Relaxed structures: TaNb2CN2

In TaNb2CN2, every Ta atom was replaced by V, Zr or W. Each began in the structure of TaNb2CN2, and the atoms and the lattice relaxed within its symmetry.

ZrNb2CN2 (Immm), held on the lattice of TaNb2CN2, relaxed in PBE (GPAW):
{"group": "Immm", "cell": {"a": 3.134, "b": 4.433, "c": 9.445}, "sites": [["C", "2a", 0, 0, 0], ["N", "4i", 0, 0, 0.3294], ["Nb", "4j", 0, 0.5, 0.342], ["Zr", "2d", 0, 0.5, 0]]}
